Au3SnBi2 (I4/mmm)

This crystal was built from Au3SnSb2 (I4/mmm) by replacing Sb by Bi.

r2SCAN: meta-GGA DFT (our DFT code), gave the structure
PBEsol: plane-wave DFT (our DFT code), relaxed for itself
SevenNet-0: machine-learned potential, relaxed for itself
OFR2: meta-GGA DFT (VASP), relaxed for itself

Computing times, on virtual CPUs of a shared AMD EPYC server
Method | k-points | One run
r2SCAN (our DFT code) | 8×8×8 | 54 s on 1 CPU
r2SCAN (VASP) | 8×8×8 | not given
PBEsol (our DFT code) | 8×8×8 | 34 s on 1 CPU
r2SCAN+SOC (our DFT code) | 8×8×8 | 71 s on 2 CPUs
OFR2 (VASP) | 8×8×8 | not given
HSE06 (our DFT code) | 7×7×7 | 62 s on 8 CPUs
HSE12s (our DFT code) | 7×7×7 | 62 s on 8 CPUs
SevenNet-0 | n/a | under 1 s on 1 CPU
One run is the wall time to compute the 6-atom cell from scratch, at fixed geometry with those k-points, plus any analysis of its bands, orbitals and charges, which differs between methods.

OFR2 is an orbital-free form of r2SCAN, made for metals, which takes the density's Laplacian in place of the kinetic energy density. The density of states is a broadened average over interpolated bands, and can be 20% or more from the value at the Fermi level itself.

Method | Formation energy (eV/atom) | Volume per atom (Å³) | Density of states at E_F (states/eV per atom) | Highest phonon at Γ (cm⁻¹)
r2SCAN | −0.010 | 24.81 | 0.45 | 111
PBEsol | −0.041 | 24.16 | 0.46 | 122
SevenNet-0 | −0.027 | 25.92 | n/a | 106
OFR2 | −0.041 | 24.16 | 0.46 | n/a

It has no band gap in r2SCAN. It has none in HSE06 or HSE12s either.

At 0 K, r2SCAN finds no imaginary vibration at the zone centre, though PBEsol finds almost no stiffness against one strain.

The crystal is tetragonal (I4/mmm). Its primitive cell in JSON:
{"lattice_angstrom": [[4.1225, 0.0, 0.0], [0.0, 4.1225, 0.0], [2.0613, -2.0613, 8.7573]], "species": ["Sn", "Bi", "Bi", "Au", "Au", "Au"], "fractional": [[0.5, 0.5, 0.0], [0.8356, 0.1644, 0.3288], [0.1644, 0.8356, 0.6712], [0.0, 0.0, 0.0], [0.6633, 0.3367, 0.6733], [0.3367, 0.6633, 0.3267]]}